Relaxed structures: Mo4GaTe4Se4

In Mo4GaTe4Se4, every Mo atom was replaced by Cr or W. Each began in the structure of Mo4GaTe4Se4, and the atoms and the lattice relaxed within its symmetry.

Mo4GaTe4Se4 (F-43m), spin-polarized, relaxed in MS1 (VASP):
{"group": "F-43m", "cell": {"a": 10.688}, "sites": [["Ga", "4a", 0, 0, 0], ["Mo", "16e", 0.0955, 0.0955, 0.5955], ["Se", "16e", 0.1309, 0.1309, 0.3691], ["Te", "16e", 0.1385, 0.1385, 0.8615]]}

Cr4GaTe4Se4 (F-43m), relaxed in MS1 (VASP) (doubtful: the run may have ended in a false, metastable or unconverged electronic or spin state):
{"group": "F-43m", "cell": {"a": 10.405}, "sites": [["Cr", "16e", 0.0952, 0.0952, 0.4048], ["Ga", "4a", 0, 0, 0], ["Se", "16e", 0.1261, 0.1261, 0.6261], ["Te", "16e", 0.1397, 0.1397, 0.1397]]}

W4GaTe4Se4 (F-43m), relaxed in MS1 (VASP):
{"group": "F-43m", "cell": {"a": 10.644}, "sites": [["Ga", "4a", 0, 0, 0], ["Se", "16e", 0.1322, 0.1322, 0.6322], ["Te", "16e", 0.1387, 0.1387, 0.1387], ["W", "16e", 0.0957, 0.0957, 0.4043]]}

Cr4GaTe4Se4 (F-43m), held on the lattice of Mo4GaTe4Se4, spin-polarized, relaxed in PBEsol (VASP):
{"group": "F-43m", "cell": {"a": 10.592}, "sites": [["Cr", "16e", 0.0941, 0.0941, 0.4059], ["Ga", "4a", 0, 0, 0], ["Se", "16e", 0.124, 0.124, 0.624], ["Te", "16e", 0.1398, 0.1398, 0.1398]]}

Cr4GaTe4Se4 (F-43m), held on the lattice of Mo4GaTe4Se4, spin-polarized, relaxed in MS1 (VASP) (doubtful):
{"group": "F-43m", "cell": {"a": 10.688}, "sites": [["Cr", "16e", 0.1112, 0.1112, 0.6112], ["Ga", "4a", 0, 0, 0], ["Se", "16e", 0.1192, 0.1192, 0.3808], ["Te", "16e", 0.1368, 0.1368, 0.8632]]}
